Relaxed structures: TiSe2

The amount of Hf in a sheet of TiSe2 was varied, by putting it in place of one Ti atom in cells of 36, 21 and 12 atoms. In each cell the atoms and the in-plane lattice relaxed.

Hf substituting for Ti in a sheet of TiSe2, 8.33% Hf, relaxed in PBE (GPAW):
36
Lattice="10.6807 -6.1665 0 0 12.333 0 0 0 16.0368" pbc="T T F"
Se 1.848 -1.067 6.44
Se 0 2.134 6.44
Se 8.832 5.099 6.44
Se 7.114 -4.107 6.478
Se 5.352 -1.031 6.473
Se 8.897 -1.016 6.473
Se 7.112 2.047 6.473
Se 3.566 2.059 6.478
Se 5.329 5.136 6.473
Se 1.783 5.15 6.473
Se 0 8.215 6.478
Se 3.569 8.213 6.473
Ti 5.34 -3.083 8.018
Ti 8.886 -3.058 8.018
Hf 0 0 8.018
Ti 3.589 0 8.018
Ti 7.12 0 8.018
Ti 1.795 3.108 8.018
Ti 5.34 3.083 8.018
Ti 8.886 3.058 8.018
Ti 0 6.167 8.018
Ti 3.56 6.167 8.018
Ti 7.092 6.167 8.018
Ti 1.795 9.225 8.018
Se 8.832 -5.099 9.597
Se 3.566 -2.059 9.559
Se 7.112 -2.047 9.564
Se 5.352 1.031 9.564
Se 8.897 1.016 9.564
Se 1.848 1.067 9.597
Se 0 4.118 9.559
Se 3.569 4.12 9.564
Se 7.114 4.107 9.559
Se 1.783 7.183 9.564
Se 5.329 7.197 9.564
Se 0 10.199 9.597

Hf substituting for Ti in a sheet of TiSe2, 14.3% Hf, relaxed in PBE (GPAW):
21
Lattice="-8.9371 3.0959 0 1.7874 -9.2877 0 0 0 16.0368" pbc="T T F"
Se -7.145 -4.053 6.442
Se -1.855 -1.065 6.442
Se -7.087 2.022 6.442
Se -1.78 -7.224 6.48
Se -3.578 -4.134 6.48
Se -0.004 -4.122 6.48
Se -5.362 -1.032 6.484
Ti -3.555 -6.191 8.01
Ti -0.011 -6.175 8.01
Ti -5.353 -3.078 8.027
Ti -1.797 -3.114 8.01
Ti -7.139 -0.017 8.027
Ti -3.595 -0.001 8.027
Hf 0 0 8.018
Se -0.062 -8.214 9.595
Se -1.787 -5.16 9.553
Se -5.295 -5.127 9.595
Se -7.146 -2.07 9.557
Se -3.571 -2.058 9.557
Se -0.005 -2.139 9.595
Se -5.37 1.032 9.557

Hf substituting for Ti in a sheet of TiSe2, 25% Hf, relaxed in PBE (GPAW):
12
Lattice="7.2033 0 0 -3.6017 6.2383 0 0 0 16.0368" pbc="T T F"
Se 0 2.141 6.449
Se -1.747 5.168 6.449
Se 1.747 5.168 6.449
Se 3.602 2.079 6.497
Hf 0 0 8.018
Ti 3.602 0 8.018
Ti -1.801 3.119 8.018
Ti 1.801 3.119 8.018
Se 0 4.159 9.54
Se 1.854 1.071 9.587
Se 5.349 1.071 9.587
Se 3.602 4.097 9.587

Hf substituting for Ti in a sheet of TiSe2, 25% Hf, relaxed in r2SCAN (VASP):
12
Lattice="7.2357 0 0 -3.6179 6.2663 0 0 0 16.0368" pbc="T T F"
Se 0 2.146 6.482
Se 3.618 2.089 6.524
Se -1.76 5.193 6.482
Se 1.76 5.193 6.482
Hf 0 0 8.018
Ti 3.618 0 8.018
Ti -1.809 3.133 8.018
Ti 1.809 3.133 8.018
Se 0 4.178 9.513
Se 1.858 1.073 9.555
Se 5.377 1.073 9.555
Se 3.618 4.121 9.555
